Relaxed structures: Mg2Hf2Ti

Films of Mg2Hf2Ti with (110) faces were cut to different thicknesses. Each has the bulk's composition, and bare surfaces. Indices refer to the conventional cell of the ordered crystal (I4/mmm). The in-plane lattice was held at the bulk's, and all atoms relaxed.

The (110) surface of Mg2Hf2Ti (I4/mmm), 4.2 Å film, relaxed in r2SCAN:
10
Lattice="4.2729 0 0 -2.1365 11.628 0 0 0 15.1232" pbc="T T F"
Mg 2.136 4.545 6.537
Mg 0 7.083 6.537
Hf 0 2.108 6.562
Hf 2.136 9.52 6.562
Ti 2.136 0 6.723
Ti 0 0 8.401
Hf 2.136 2.108 8.561
Mg 0 4.545 8.586
Mg 2.136 7.083 8.586
Hf 0 9.52 8.561

The (110) surface of Mg2Hf2Ti (I4/mmm), 4.2 Å film, relaxed in PBEsol:
10
Lattice="4.244 0 0 -2.122 11.4928 0 0 0 15.1232" pbc="T T F"
Mg 2.122 4.474 6.519
Mg 0 7.018 6.519
Hf 0 2.067 6.567
Hf 2.122 9.426 6.567
Ti 2.122 0 6.721
Ti 0 0 8.402
Hf 2.122 2.067 8.556
Mg 0 4.474 8.605
Mg 2.122 7.018 8.605
Hf 0 9.426 8.556

The (110) surface of Mg2Hf2Ti (I4/mmm), 6.4 Å film, relaxed in r2SCAN:
15
Lattice="4.2729 0 0 -2.1365 11.628 0 0 0 17.2464" pbc="T T F"
Hf 0 2.003 6.489
Mg 2.136 4.569 6.461
Mg 0 7.059 6.461
Hf 2.136 9.625 6.489
Ti 2.136 0 6.785
Ti 0 0 8.623
Hf 2.136 2.162 8.623
Mg 0 4.547 8.623
Mg 2.136 7.081 8.623
Hf 0 9.466 8.623
Ti 2.136 0 10.461
Hf 0 2.003 10.757
Mg 2.136 4.569 10.785
Mg 0 7.059 10.785
Hf 2.136 9.625 10.757

The (110) surface of Mg2Hf2Ti (I4/mmm), 6.4 Å film, relaxed in PBEsol:
15
Lattice="4.244 0 0 -2.122 11.4928 0 0 0 17.2464" pbc="T T F"
Mg 2.122 4.492 6.409
Mg 0 7.001 6.409
Hf 0 1.996 6.543
Hf 2.122 9.496 6.543
Ti 2.122 0 6.83
Ti 0 0 8.623
Hf 2.122 2.184 8.623
Mg 0 4.51 8.623
Mg 2.122 6.983 8.623
Hf 0 9.309 8.623
Ti 2.122 0 10.416
Hf 0 1.996 10.704
Hf 2.122 9.496 10.704
Mg 2.122 4.492 10.837
Mg 0 7.001 10.837

The (110) surface of Mg2Hf2Ti (I4/mmm), 8.5 Å film, relaxed in r2SCAN:
20
Lattice="4.2729 0 0 -2.1365 11.628 0 0 0 19.3696" pbc="T T F"
Mg 2.136 4.55 6.385
Mg 0 7.078 6.385
Hf 0 2.011 6.508
Hf 2.136 9.617 6.508
Ti 2.136 0 6.828
Mg 0 4.59 8.539
Mg 2.136 7.038 8.539
Hf 2.136 2.169 8.588
Hf 0 9.459 8.588
Ti 0 0 8.653
Ti 2.136 0 10.716
Hf 0 2.169 10.782
Mg 2.136 4.59 10.83
Mg 0 7.038 10.83
Hf 2.136 9.459 10.782
Ti 0 0 12.542
Hf 2.136 2.011 12.861
Hf 0 9.617 12.861
Mg 0 4.55 12.985
Mg 2.136 7.078 12.985

The (110) surface of Mg2Hf2Ti (I4/mmm), 8.5 Å film, relaxed in PBEsol:
20
Lattice="4.244 0 0 -2.122 11.4928 0 0 0 19.3696" pbc="T T F"
Mg 2.122 4.455 6.323
Mg 0 7.038 6.323
Hf 0 1.952 6.539
Hf 2.122 9.541 6.539
Ti 2.122 0 6.916
Mg 0 4.543 8.516
Mg 2.122 6.949 8.516
Hf 2.122 2.194 8.588
Hf 0 9.299 8.588
Ti 0 0 8.697
Ti 2.122 0 10.672
Hf 0 2.194 10.781
Hf 2.122 9.299 10.781
Mg 2.122 4.543 10.854
Mg 0 6.949 10.854
Ti 0 0 12.454
Hf 2.122 1.952 12.831
Hf 0 9.541 12.831
Mg 0 4.455 13.046
Mg 2.122 7.038 13.046
